Relaxed structures: IrNiSi2

In IrNiSi2, every Ni atom was replaced by Co, Ru, Pd or Pt. Each began in the structure of IrNiSi2, and the atoms and the lattice relaxed within its symmetry.

IrRuSi2 (Pmn21), held on the lattice of IrNiSi2, relaxed in PBE (VASP):
{"group": "Pmn2_1", "cell": {"a": 3.475, "b": 5.265, "c": 5.919}, "sites": [["Ir", "2a", 0, 0.2615, 0.6948], ["Ru", "2a", 0, 0.762, 0.8045], ["Si", "2a", 0, 0.4216, 0.0797], ["Si", "2a", 0, 0.9199, 0.421]]}
